Relaxed structures: Ti2InS

In Ti2InS, one S atom in 7 was replaced by B, O or Se. All runs used one cell of 28 atoms, in which the atoms and the lattice relaxed.

Ti2InS (R3m), relaxed in HSE06:
{"group": "R3m", "cell": {"a": 3.35, "c": 21.491}, "sites": [["In", "3a", 0, 0, 0.438], ["S", "3a", 0, 0, 0.6058], ["Ti", "3a", 0, 0, 0.2119], ["Ti", "3a", 0, 0, 0.9995]]}

Ti2InS (R3m), relaxed in HSEsol:
{"group": "R3m", "cell": {"a": 3.321, "c": 21.281}, "sites": [["In", "3a", 0, 0, 0.438], ["S", "3a", 0, 0, 0.6058], ["Ti", "3a", 0, 0, 0.2117], ["Ti", "3a", 0, 0, 0.9997]]}

B substituting for S in Ti2InS (R3m), 1 in 7, relaxed in r2SCAN:
{"group": "R3", "cell": {"a": 8.803, "c": 21.806}, "sites": [["B", "3a", 0, 0, 0.8914], ["In", "3a", 0, 0, 0.7232], ["In", "9b", 0.0457, 0.2403, 0.3901], ["In", "9b", 0.1412, 0.714, 0.7245], ["S", "9b", 0.0491, 0.2398, 0.558], ["S", "9b", 0.143, 0.7167, 0.8917], ["Ti", "3a", 0, 0, 0.2868], ["Ti", "3a", 0, 0, 0.4959], ["Ti", "9b", 0.0432, 0.219, 0.9507], ["Ti", "9b", 0.0488, 0.2381, 0.1628], ["Ti", "9b", 0.1431, 0.7153, 0.2866], ["Ti", "9b", 0.1558, 0.7109, 0.4985]]}

B substituting for S in Ti2InS (R3m), 1 in 7, relaxed in PBEsol:
{"group": "R3", "cell": {"a": 8.741, "c": 21.532}, "sites": [["B", "3a", 0, 0, 0.8916], ["In", "3a", 0, 0, 0.7231], ["In", "9b", 0.0458, 0.2399, 0.3901], ["In", "9b", 0.1412, 0.7141, 0.7245], ["S", "9b", 0.0496, 0.2404, 0.558], ["S", "9b", 0.143, 0.7173, 0.8916], ["Ti", "3a", 0, 0, 0.2861], ["Ti", "3a", 0, 0, 0.4967], ["Ti", "9b", 0.0433, 0.2204, 0.9507], ["Ti", "9b", 0.0494, 0.2384, 0.1634], ["Ti", "9b", 0.1432, 0.7155, 0.286], ["Ti", "9b", 0.155, 0.711, 0.4985]]}

B substituting for S in Ti2InS (R3m), 1 in 7, relaxed in HSE06:
{"group": "R3", "cell": {"a": 8.735, "c": 21.783}, "sites": [["B", "3a", 0, 0, 0.8231], ["In", "3a", 0, 0, 0.9912], ["In", "9b", 0.0474, 0.8078, 0.6564], ["In", "9b", 0.1391, 0.4269, 0.9909], ["S", "9b", 0.0506, 0.8099, 0.4893], ["S", "9b", 0.1427, 0.4267, 0.8229], ["Ti", "3a", 0, 0, 0.2177], ["Ti", "3a", 0, 0, 0.4282], ["Ti", "9b", 0.0445, 0.8222, 0.8821], ["Ti", "9b", 0.0489, 0.8098, 0.0947], ["Ti", "9b", 0.1444, 0.4284, 0.2177], ["Ti", "9b", 0.1576, 0.4481, 0.4305]]}

B substituting for S in Ti2InS (R3m), 1 in 7, relaxed in HSEsol:
{"group": "R3", "cell": {"a": 8.665, "c": 21.552}, "sites": [["B", "3a", 0, 0, 0.8232], ["In", "3a", 0, 0, 0.9912], ["In", "9b", 0.0474, 0.8078, 0.6564], ["In", "9b", 0.1391, 0.4271, 0.9909], ["S", "9b", 0.0507, 0.8099, 0.4894], ["S", "9b", 0.1427, 0.4266, 0.8227], ["Ti", "3a", 0, 0, 0.2176], ["Ti", "3a", 0, 0, 0.4282], ["Ti", "9b", 0.0449, 0.8214, 0.8824], ["Ti", "9b", 0.0489, 0.8096, 0.0947], ["Ti", "9b", 0.1443, 0.4281, 0.2177], ["Ti", "9b", 0.157, 0.4473, 0.4303]]}

O substituting for S in Ti2InS (R3m), 1 in 7, relaxed in r2SCAN:
{"group": "R3", "cell": {"a": 8.789, "c": 21.628}, "sites": [["In", "3a", 0, 0, 0.5804], ["In", "9b", 0.044, 0.2421, 0.2471], ["In", "9b", 0.1395, 0.7138, 0.5814], ["O", "3a", 0, 0, 0.7486], ["S", "9b", 0.0497, 0.2402, 0.4147], ["S", "9b", 0.143, 0.7167, 0.7494], ["Ti", "3a", 0, 0, 0.1444], ["Ti", "3a", 0, 0, 0.3526], ["Ti", "9b", 0.042, 0.2142, 0.8067], ["Ti", "9b", 0.0494, 0.2371, 0.0203], ["Ti", "9b", 0.1458, 0.7171, 0.1433], ["Ti", "9b", 0.1607, 0.7093, 0.3571]]}

O substituting for S in Ti2InS (R3m), 1 in 7, relaxed in PBEsol:
{"group": "R3", "cell": {"a": 8.737, "c": 21.332}, "sites": [["In", "3a", 0, 0, 0.991], ["In", "9b", 0.0468, 0.806, 0.6567], ["In", "9b", 0.1351, 0.4238, 0.9909], ["O", "3a", 0, 0, 0.8226], ["S", "9b", 0.05, 0.8099, 0.4887], ["S", "9b", 0.1431, 0.4268, 0.8236], ["Ti", "3a", 0, 0, 0.2186], ["Ti", "3a", 0, 0, 0.4272], ["Ti", "9b", 0.0423, 0.8271, 0.8802], ["Ti", "9b", 0.0501, 0.8122, 0.0952], ["Ti", "9b", 0.1456, 0.4295, 0.2173], ["Ti", "9b", 0.1601, 0.4517, 0.4321]]}

O substituting for S in Ti2InS (R3m), 1 in 7, relaxed in HSE06:
{"group": "R3", "cell": {"a": 8.754, "c": 21.48}, "sites": [["In", "3a", 0, 0, 0.2765], ["In", "9b", 0.0477, 0.806, 0.9426], ["In", "9b", 0.1354, 0.4249, 0.2767], ["O", "3a", 0, 0, 0.1084], ["S", "9b", 0.0501, 0.8101, 0.7743], ["S", "9b", 0.1433, 0.4267, 0.1093], ["Ti", "3a", 0, 0, 0.5038], ["Ti", "3a", 0, 0, 0.7134], ["Ti", "9b", 0.0428, 0.8276, 0.1656], ["Ti", "9b", 0.051, 0.8133, 0.3812], ["Ti", "9b", 0.1464, 0.4301, 0.5028], ["Ti", "9b", 0.161, 0.4523, 0.7181]]}

O substituting for S in Ti2InS (R3m), 1 in 7, relaxed in HSEsol:
{"group": "R3", "cell": {"a": 8.68, "c": 21.257}, "sites": [["In", "3a", 0, 0, 0.7235], ["In", "9b", 0.0439, 0.2422, 0.39], ["In", "9b", 0.1391, 0.7142, 0.7241], ["O", "3a", 0, 0, 0.8916], ["S", "9b", 0.0499, 0.2399, 0.5573], ["S", "9b", 0.1435, 0.7167, 0.8924], ["Ti", "3a", 0, 0, 0.2869], ["Ti", "3a", 0, 0, 0.496], ["Ti", "9b", 0.0419, 0.2144, 0.9486], ["Ti", "9b", 0.0495, 0.2365, 0.1638], ["Ti", "9b", 0.1465, 0.7175, 0.2855], ["Ti", "9b", 0.1608, 0.7092, 0.5011]]}

Se substituting for S in Ti2InS (R3m), 1 in 7, relaxed in r2SCAN:
{"group": "R3", "cell": {"a": 8.94, "c": 21.735}, "sites": [["In", "3a", 0, 0, 0.7238], ["In", "9b", 0.0494, 0.2345, 0.3906], ["In", "9b", 0.1449, 0.715, 0.7234], ["S", "9b", 0.0469, 0.2376, 0.5587], ["S", "9b", 0.1425, 0.7132, 0.8911], ["Se", "3a", 0, 0, 0.8917], ["Ti", "3a", 0, 0, 0.2853], ["Ti", "3a", 0, 0, 0.4976], ["Ti", "9b", 0.0471, 0.2388, 0.1633], ["Ti", "9b", 0.0508, 0.2494, 0.9549], ["Ti", "9b", 0.1345, 0.7167, 0.4945], ["Ti", "9b", 0.1416, 0.7132, 0.2863]]}

Se substituting for S in Ti2InS (R3m), 1 in 7, relaxed in PBEsol:
{"group": "R3", "cell": {"a": 8.883, "c": 21.436}, "sites": [["In", "3a", 0, 0, 0.2761], ["In", "9b", 0.0483, 0.8115, 0.9433], ["In", "9b", 0.1481, 0.4322, 0.276], ["S", "9b", 0.0464, 0.8092, 0.7757], ["S", "9b", 0.1427, 0.4292, 0.1081], ["Se", "3a", 0, 0, 0.1084], ["Ti", "3a", 0, 0, 0.5018], ["Ti", "3a", 0, 0, 0.7152], ["Ti", "9b", 0.0467, 0.8084, 0.3809], ["Ti", "9b", 0.0502, 0.8012, 0.1716], ["Ti", "9b", 0.1346, 0.4171, 0.7123], ["Ti", "9b", 0.1417, 0.428, 0.5029]]}

Se substituting for S in Ti2InS (R3m), 1 in 7, relaxed in HSE06:
{"group": "R3", "cell": {"a": 8.907, "c": 21.557}, "sites": [["In", "3a", 0, 0, 0.5809], ["In", "9b", 0.0499, 0.2344, 0.2478], ["In", "9b", 0.1452, 0.715, 0.5804], ["S", "9b", 0.0468, 0.2376, 0.4158], ["S", "9b", 0.1422, 0.7128, 0.7481], ["Se", "3a", 0, 0, 0.7489], ["Ti", "3a", 0, 0, 0.1414], ["Ti", "3a", 0, 0, 0.3559], ["Ti", "9b", 0.0467, 0.2387, 0.0216], ["Ti", "9b", 0.0513, 0.2506, 0.811], ["Ti", "9b", 0.1338, 0.7169, 0.3526], ["Ti", "9b", 0.1413, 0.7128, 0.1424]]}

Se substituting for S in Ti2InS (R3m), 1 in 7, relaxed in HSEsol:
{"group": "R3", "cell": {"a": 8.833, "c": 21.334}, "sites": [["In", "3a", 0, 0, 0.9905], ["In", "9b", 0.0483, 0.8119, 0.6576], ["In", "9b", 0.1489, 0.4324, 0.9903], ["S", "9b", 0.0462, 0.8089, 0.49], ["S", "9b", 0.1425, 0.4291, 0.8223], ["Se", "3a", 0, 0, 0.8225], ["Ti", "3a", 0, 0, 0.2156], ["Ti", "3a", 0, 0, 0.4299], ["Ti", "9b", 0.0463, 0.8081, 0.0955], ["Ti", "9b", 0.0502, 0.8008, 0.8856], ["Ti", "9b", 0.1342, 0.4163, 0.427], ["Ti", "9b", 0.1414, 0.428, 0.2167]]}
